Relaxed structures: Cu2SiS3

In Cu2SiS3, one Si atom in 6 was replaced by B, V or Fe. All runs used one cell of 36 atoms, in which the atoms and the lattice relaxed.

Cu2SiS3 (Cmc21), relaxed in r2SCAN:
{"group": "Cmc2_1", "cell": {"a": 10.909, "b": 6.352, "c": 6.043}, "sites": [["Cu", "8b", 0.1613, 0.1641, 0.0004], ["S", "4a", 0, 0.3452, 0.1576], ["S", "8b", 0.1616, 0.1767, 0.6253], ["Si", "4a", 0, 0.3307, 0.5294]]}

Cu2SiS3 (Cmc21), relaxed in r2SCAN+rVV10:
{"group": "Cmc2_1", "cell": {"a": 10.863, "b": 6.325, "c": 6.025}, "sites": [["Cu", "8b", 0.1611, 0.1639, 0.0002], ["S", "4a", 0, 0.3443, 0.1574], ["S", "8b", 0.1622, 0.1765, 0.6257], ["Si", "4a", 0, 0.3307, 0.5293]]}

B substituting for Si in Cu2SiS3 (Cmc21), 1 in 6, relaxed in r2SCAN:
36
Lattice="-5.4011 3.1466 -6.0029 5.4011 3.1466 -6.0029 0 -6.3258 -6.0201" pbc="T T T"
Si 0 2.058 -15.215
Cu -1.836 -1.082 -15.018
Cu 1.836 -1.082 -15.018
S 0 2.153 -12.968
S -1.745 -1.161 -12.761
S 1.745 -1.161 -12.761
Si 0 4.202 -12.182
Si 0 -2.158 -12.124
Cu -3.726 -2.122 -12.052
Cu 3.726 -2.122 -12.052
Cu -1.743 0.989 -12.013
Cu 1.743 0.989 -12.013
S 0 -2.347 -9.91
S 0 4.137 -9.937
S -3.641 -2.071 -9.793
S 3.641 -2.071 -9.793
S -1.768 1.11 -9.759
S 1.768 1.11 -9.759
B 0 -4.221 -9.24
Si 0 2.081 -9.176
Cu -1.7 -1.068 -9.036
Cu 1.7 -1.068 -9.036
Cu -3.686 2.192 -9.015
Cu 3.686 2.192 -9.015
S 0 -4.128 -7.122
S 0 2.146 -6.948
S -1.756 -1.117 -6.775
S 1.756 -1.117 -6.775
S -3.636 2.028 -6.756
S 3.636 2.028 -6.756
Si 0 -2.149 -6.242
Cu -1.736 1 -5.927
Cu 1.736 1 -5.927
S 0 -2.193 -3.983
S -1.588 1.204 -3.707
S 1.588 1.204 -3.707

B substituting for Si in Cu2SiS3 (Cmc21), 1 in 6, relaxed in PBEsol:
36
Lattice="-5.3568 3.1141 -5.9637 5.3568 3.1141 -5.9637 0 -6.2706 -5.9862" pbc="T T T"
Si 0 2.023 -15.123
Cu -1.813 -1.094 -14.927
Cu 1.813 -1.094 -14.927
S 0 2.108 -12.877
S -1.751 -1.143 -12.69
S 1.751 -1.143 -12.69
Si 0 4.166 -12.105
Cu -3.7 -2.104 -11.977
Si 0 -2.142 -12.045
Cu 3.7 -2.104 -11.977
Cu -1.724 0.98 -11.937
Cu 1.724 0.98 -11.937
S 0 4.116 -9.859
S 0 -2.326 -9.824
S -3.588 -2.075 -9.743
S 3.588 -2.075 -9.743
S -1.777 1.077 -9.706
S 1.777 1.077 -9.706
B 0 -4.188 -9.16
Si 0 2.05 -9.12
Cu -1.687 -1.069 -8.977
Cu 1.687 -1.069 -8.977
Cu -3.656 2.153 -8.959
Cu 3.656 2.153 -8.959
S 0 -4.112 -7.091
S 0 2.102 -6.891
S -1.765 -1.09 -6.739
S 1.765 -1.09 -6.739
S -3.583 2.023 -6.723
S 3.583 2.023 -6.723
Si 0 -2.122 -6.208
Cu -1.72 1 -5.889
Cu 1.72 1 -5.889
S 0 -2.153 -3.95
S -1.584 1.181 -3.684
S 1.584 1.181 -3.684

B substituting for Si in Cu2SiS3 (Cmc21), 1 in 6, relaxed in r2SCAN+rVV10:
36
Lattice="-5.3772 3.132 -5.9848 5.3772 3.132 -5.9848 0 -6.3011 -6.0044" pbc="T T T"
Si 0 2.044 -15.17
Cu -1.825 -1.083 -14.975
Cu 1.825 -1.083 -14.975
S 0 2.137 -12.93
S -1.743 -1.158 -12.726
S 1.743 -1.158 -12.726
Si 0 -2.153 -12.088
Si 0 4.183 -12.146
Cu -3.714 -2.117 -12.016
Cu 3.714 -2.117 -12.016
Cu -1.732 0.981 -11.977
Cu 1.732 0.981 -11.977
S 0 -2.337 -9.879
S 0 4.123 -9.906
S -3.619 -2.068 -9.767
S 3.619 -2.068 -9.767
S -1.767 1.101 -9.733
S 1.767 1.101 -9.733
B 0 -4.205 -9.207
Si 0 2.07 -9.148
Cu -1.691 -1.065 -9.009
Cu 1.691 -1.065 -9.009
Cu -3.672 2.178 -8.988
Cu 3.672 2.178 -8.988
S 0 -4.116 -7.107
S 0 2.13 -6.926
S -1.754 -1.109 -6.758
S 1.754 -1.109 -6.758
S -3.613 2.021 -6.739
S 3.613 2.021 -6.739
Si 0 -2.139 -6.226
Cu -1.728 0.996 -5.907
Cu 1.728 0.996 -5.907
S 0 -2.181 -3.973
S -1.585 1.196 -3.696
S 1.585 1.196 -3.696

V substituting for Si in Cu2SiS3 (Cmc21), 1 in 6, spin-polarized, relaxed in r2SCAN:
36
Lattice="-5.4609 3.1848 -6.067 5.4609 3.1848 -6.067 0 -6.3615 -6.0627" pbc="T T T"
Si 0 2.114 -15.329
Cu -1.762 -1.048 -15.183
Cu 1.762 -1.048 -15.183
S 0 2.215 -13.08
S -1.775 -1.102 -12.917
S 1.775 -1.102 -12.917
Si 0 -2.046 -12.3
Si 0 4.276 -12.317
Cu -3.687 -2.112 -12.089
Cu 3.687 -2.112 -12.089
Cu -1.772 1.057 -12.139
Cu 1.772 1.057 -12.139
S 0 -2.153 -10.114
S 0 4.169 -10.073
S -1.752 1.12 -9.87
S 1.752 1.12 -9.87
S -3.689 -2.047 -9.829
S 3.689 -2.047 -9.829
V 0 -4.311 -9.289
Si 0 2.115 -9.272
Cu -1.73 -1.04 -9.104
Cu 1.73 -1.04 -9.104
Cu -3.659 2.145 -9.097
Cu 3.659 2.145 -9.097
S 0 2.232 -7.03
S 0 -4.172 -6.945
S -1.751 -1.136 -6.829
S 1.751 -1.136 -6.829
S -3.696 2.085 -6.824
S 3.696 2.085 -6.824
Si 0 -2.14 -6.22
Cu -1.769 1.027 -6.075
Cu 1.769 1.027 -6.075
S 0 -2.191 -3.962
S -1.856 1.074 -3.829
S 1.856 1.074 -3.829

V substituting for Si in Cu2SiS3 (Cmc21), 1 in 6, spin-polarized, relaxed in PBEsol:
36
Lattice="-5.4101 3.1596 -6.0299 5.4101 3.1596 -6.0299 0 -6.3004 -6.02" pbc="T T T"
Si 0 2.096 -15.236
Cu -1.736 -1.035 -15.082
Cu 1.736 -1.035 -15.082
S 0 2.181 -12.988
S -1.785 -1.067 -12.84
S 1.785 -1.067 -12.84
Si 0 -2.01 -12.221
Si 0 4.252 -12.243
Cu -1.751 1.064 -12.064
Cu 1.751 1.064 -12.064
Cu -3.663 -2.081 -12.012
Cu 3.663 -2.081 -12.012
S 0 -2.126 -10.025
S 0 4.154 -9.999
S -3.63 -2.04 -9.777
S 3.63 -2.04 -9.777
S -1.758 1.096 -9.819
S 1.758 1.096 -9.819
V 0 -4.262 -9.237
Si 0 2.092 -9.212
Cu -1.713 -1.03 -9.038
Cu 1.713 -1.03 -9.038
Cu -3.632 2.111 -9.034
Cu 3.632 2.111 -9.034
S 0 2.2 -6.97
S 0 -4.149 -6.927
S -1.756 -1.098 -6.789
S 1.756 -1.098 -6.789
S -3.634 2.085 -6.784
S 3.634 2.085 -6.784
Si 0 -2.112 -6.184
Cu -1.739 1.036 -6.025
Cu 1.739 1.036 -6.025
S 0 -2.151 -3.925
S -1.842 1.053 -3.796
S 1.842 1.053 -3.796

V substituting for Si in Cu2SiS3 (Cmc21), 1 in 6, spin-polarized, relaxed in r2SCAN+rVV10:
36
Lattice="-5.4351 3.1725 -6.0518 5.4351 3.1725 -6.0518 0 -6.3329 -6.0454" pbc="T T T"
Si 0 2.108 -15.289
Cu -1.75 -1.04 -15.142
Cu 1.75 -1.04 -15.142
S 0 2.204 -13.046
S -1.774 -1.09 -12.885
S 1.774 -1.09 -12.885
Si 0 -2.031 -12.27
Si 0 4.262 -12.285
Cu -3.671 -2.102 -12.054
Cu 3.671 -2.102 -12.054
Cu -1.758 1.058 -12.106
Cu 1.758 1.058 -12.106
S 0 -2.14 -10.088
S 0 4.157 -10.047
S -3.665 -2.038 -9.804
S 3.665 -2.038 -9.804
S -1.749 1.113 -9.847
S 1.749 1.113 -9.847
V 0 -4.29 -9.265
Si 0 2.107 -9.248
Cu -1.718 -1.035 -9.075
Cu 1.718 -1.035 -9.075
Cu -3.645 2.133 -9.072
Cu 3.645 2.133 -9.072
S 0 2.222 -7.012
S 0 -4.158 -6.929
S -1.748 -1.126 -6.811
S 1.748 -1.126 -6.811
S -3.671 2.08 -6.807
S 3.671 2.08 -6.807
Si 0 -2.13 -6.202
Cu -1.753 1.027 -6.057
Cu 1.753 1.027 -6.057
S 0 -2.177 -3.951
S -1.85 1.066 -3.819
S 1.85 1.066 -3.819

Fe substituting for Si in Cu2SiS3 (Cmc21), 1 in 6, spin-polarized, relaxed in r2SCAN:
36
Lattice="-5.4499 3.1838 -6.0844 5.4499 3.1838 -6.0844 0 -6.3465 -6.0733" pbc="T T T"
Si 0 2.118 -15.372
Cu -1.782 -1.071 -15.234
Cu 1.782 -1.071 -15.234
S 0 2.216 -13.12
S -1.774 -1.096 -12.966
S 1.774 -1.096 -12.966
Si 0 4.278 -12.36
Si 0 -2.038 -12.328
Cu -1.778 1.051 -12.169
Cu 1.778 1.051 -12.169
Cu -3.671 -2.103 -12.11
Cu 3.671 -2.103 -12.11
S 0 -2.103 -10.162
S 0 4.165 -10.106
S -1.752 1.123 -9.902
S 1.752 1.123 -9.902
S -3.677 -2.053 -9.848
S 3.677 -2.053 -9.848
Si 0 2.115 -9.287
Fe 0 -4.209 -9.248
Cu -1.73 -1.028 -9.125
Cu 1.73 -1.028 -9.125
Cu -3.646 2.166 -9.131
Cu 3.646 2.166 -9.131
S 0 2.219 -7.045
S 0 -4.159 -6.916
S -1.747 -1.127 -6.852
S 1.747 -1.127 -6.852
S -3.688 2.088 -6.857
S 3.688 2.088 -6.857
Si 0 -2.137 -6.218
Cu -1.791 1.029 -6.073
Cu 1.791 1.029 -6.073
S 0 -2.177 -3.958
S -1.807 1.077 -3.847
S 1.807 1.077 -3.847

Fe substituting for Si in Cu2SiS3 (Cmc21), 1 in 6, spin-polarized, relaxed in PBEsol:
36
Lattice="-5.3931 3.1515 -6.0421 5.3931 3.1515 -6.0421 0 -6.2859 -6.033" pbc="T T T"
Si 0 2.081 -15.268
Cu -1.778 -1.084 -15.134
Cu 1.778 -1.084 -15.134
S 0 2.168 -13.018
S -1.784 -1.078 -12.886
S 1.784 -1.078 -12.886
Si 0 4.238 -12.277
Si 0 -2.014 -12.242
Cu -1.751 1.043 -12.092
Cu 1.751 1.043 -12.092
Cu -3.647 -2.077 -12.024
Cu 3.647 -2.077 -12.024
S 0 -2.085 -10.067
S 0 4.144 -10.02
S -3.613 -2.058 -9.789
S 3.613 -2.058 -9.789
S -1.757 1.094 -9.847
S 1.757 1.094 -9.847
Fe 0 -4.141 -9.176
Si 0 2.085 -9.216
Cu -1.709 -1.026 -9.057
Cu 1.709 -1.026 -9.057
Cu -3.612 2.134 -9.073
Cu 3.612 2.134 -9.073
S 0 2.172 -6.974
S 0 -4.137 -6.901
S -1.751 -1.097 -6.808
S 1.751 -1.097 -6.808
S -3.627 2.086 -6.817
S 3.627 2.086 -6.817
Si 0 -2.115 -6.18
Cu -1.772 1.031 -6.027
Cu 1.772 1.031 -6.027
S 0 -2.14 -3.92
S -1.749 1.067 -3.815
S 1.749 1.067 -3.815

Fe substituting for Si in Cu2SiS3 (Cmc21), 1 in 6, spin-polarized, relaxed in r2SCAN+rVV10:
36
Lattice="-5.4249 3.1696 -6.0682 5.4249 3.1696 -6.0682 0 -6.318 -6.057" pbc="T T T"
Si 0 2.108 -15.331
Cu -1.772 -1.067 -15.192
Cu 1.772 -1.067 -15.192
S 0 2.201 -13.084
S -1.772 -1.089 -12.934
S 1.772 -1.089 -12.934
Si 0 -2.029 -12.296
Si 0 4.26 -12.326
Cu -3.653 -2.094 -12.075
Cu 3.653 -2.094 -12.075
Cu -1.765 1.048 -12.136
Cu 1.765 1.048 -12.136
S 0 -2.092 -10.135
S 0 4.15 -10.079
S -1.75 1.114 -9.878
S 1.75 1.114 -9.878
S -3.654 -2.047 -9.823
S 3.654 -2.047 -9.823
Si 0 2.105 -9.262
Fe 0 -4.188 -9.22
Cu -1.719 -1.025 -9.097
Cu 1.719 -1.025 -9.097
Cu -3.633 2.154 -9.105
Cu 3.633 2.154 -9.105
S 0 2.205 -7.025
S 0 -4.146 -6.899
S -1.745 -1.119 -6.835
S 1.745 -1.119 -6.835
S -3.665 2.082 -6.841
S 3.665 2.082 -6.841
Si 0 -2.127 -6.201
Cu -1.778 1.028 -6.059
Cu 1.778 1.028 -6.059
S 0 -2.163 -3.948
S -1.8 1.072 -3.839
S 1.8 1.072 -3.839
